Crystal record: Cd3HgZnS5 (R3m)

The starting structure is that of CdS (F-43m), with 1/5 of the Cd replaced by Hg and 1/5 of the Cd replaced by Zn in one ordered arrangement.

Structure relaxed by HSE06 in our DFT code. Relaxed separately: r2SCAN (our DFT code).

Computing times, on virtual CPUs of a shared AMD EPYC server
Method | k-points | One run
HSE06 (our DFT code) | 8×8×8 | 3.8 min on 16 CPUs
HSE06 (VASP) | 4×4×4 | not given
r2SCAN (our DFT code) | 8×8×8 | 2.2 min on 2 CPUs
r2SCAN+D3(BJ)-ATM (our DFT code) | 8×8×8 | 75 s on 2 CPUs
One run is the wall time to compute the 10-atom cell from scratch, at fixed geometry with those k-points, plus any analysis of its bands, orbitals and charges, which differs between methods. Semilocal runs correct the energies, forces and stresses of HSE06 (VASP) for a coarse k-mesh, and a single run's time leaves them out.

Spin-orbit coupling is left out of the properties listed below, though the crystal holds Hg. The formation energy's elemental references include the S8 molecule.

The crystal is trigonal (R3m). Its primitive cell in JSON:
{"lattice_angstrom": [[-4.0979, 0.0, 0.0], [2.049, -3.5489, 0.0], [2.049, 1.183, 16.8156]], "species": ["S", "S", "S", "S", "S", "Zn", "Cd", "Cd", "Cd", "Hg"], "fractional": [[0.9012, 0.9506, 0.8518], [0.0964, 0.5482, 0.6446], [0.293, 0.1465, 0.4395], [0.507, 0.7535, 0.2605], [0.7043, 0.3522, 0.0565], [0.5999, 0.7999, 0.3998], [0.0019, 0.0009, 0.0028], [0.394, 0.197, 0.5911], [0.805, 0.4025, 0.2075], [0.1972, 0.5986, 0.7959]]}

Method | Band gap (eV) | Formation energy (eV/atom) | Volume per atom (Å³)
HSE06 | 1.56 | −0.695 | 24.45
r2SCAN | 0.99 | −0.716 | 24.31

In HSE06 the gap is direct; the valence edge is mainly S p; the conduction edge is mainly S s, Hg s and Cd s. SOGGA typically makes a semiconductor's gap 1.2 eV too narrow. SOGGA in the program VASP disagrees on the band gap, giving 0.51 eV. PBEsol in our DFT code disagrees on the band gap, giving 0.54 eV.

At 0 K, PBEsol in our DFT code finds no imaginary vibration at the zone centre.